Relaxed structures: BaS

Films of BaS with (110) faces were cut to different thicknesses. Each has the bulk's composition, and bare surfaces. The in-plane lattice was held at the bulk's, and all atoms relaxed.

The (110) surface of BaS (Fm-3m), 6.7 Å film, relaxed in PBEsol (Quantum ESPRESSO):
6
Lattice="4.4849 0 0 0 6.3426 0 0 0 17.4987" pbc="T T F"
S 2.242 0 6.599
Ba 2.242 3.171 6.628
Ba 0 0 8.749
S 0 3.171 8.749
S 2.242 0 10.9
Ba 2.242 3.171 10.871

The (110) surface of BaS (Fm-3m), 11.2 Å film, relaxed in PBEsol (Quantum ESPRESSO):
10
Lattice="4.4849 0 0 0 6.3426 0 0 0 21.9973" pbc="T T F"
S 2.242 0 6.631
Ba 2.242 3.171 6.642
Ba 0 0 8.697
S 0 3.171 8.69
S 2.242 0 10.999
Ba 2.242 3.171 10.999
Ba 0 0 13.3
S 0 3.171 13.307
S 2.242 0 15.366
Ba 2.242 3.171 15.355

The (110) surface of BaS (Fm-3m), 15.7 Å film, relaxed in PBEsol (Quantum ESPRESSO):
14
Lattice="4.4849 0 0 0 6.3426 0 0 0 26.496" pbc="T T F"
S 2.242 0 6.646
Ba 2.242 3.171 6.646
Ba 0 0 8.697
S 0 3.171 8.678
S 2.242 0 11.034
Ba 2.242 3.171 11.023
Ba 0 0 13.248
S 0 3.171 13.248
S 2.242 0 15.462
Ba 2.242 3.171 15.473
Ba 0 0 17.799
S 0 3.171 17.818
S 2.242 0 19.85
Ba 2.242 3.171 19.85

The (110) surface of BaS (Fm-3m), 20.2 Å film, relaxed in PBEsol (Quantum ESPRESSO):
18
Lattice="4.4849 0 0 0 6.3426 0 0 0 30.9946" pbc="T T F"
Ba 2.242 3.171 6.649
S 2.242 0 6.654
Ba 0 0 8.703
S 0 3.171 8.678
S 2.242 0 11.049
Ba 2.242 3.171 11.029
Ba 0 0 13.247
S 0 3.171 13.236
S 2.242 0 15.497
Ba 2.242 3.171 15.497
Ba 0 0 17.747
S 0 3.171 17.759
S 2.242 0 19.945
Ba 2.242 3.171 19.966
Ba 0 0 22.292
S 0 3.171 22.317
S 2.242 0 24.34
Ba 2.242 3.171 24.345
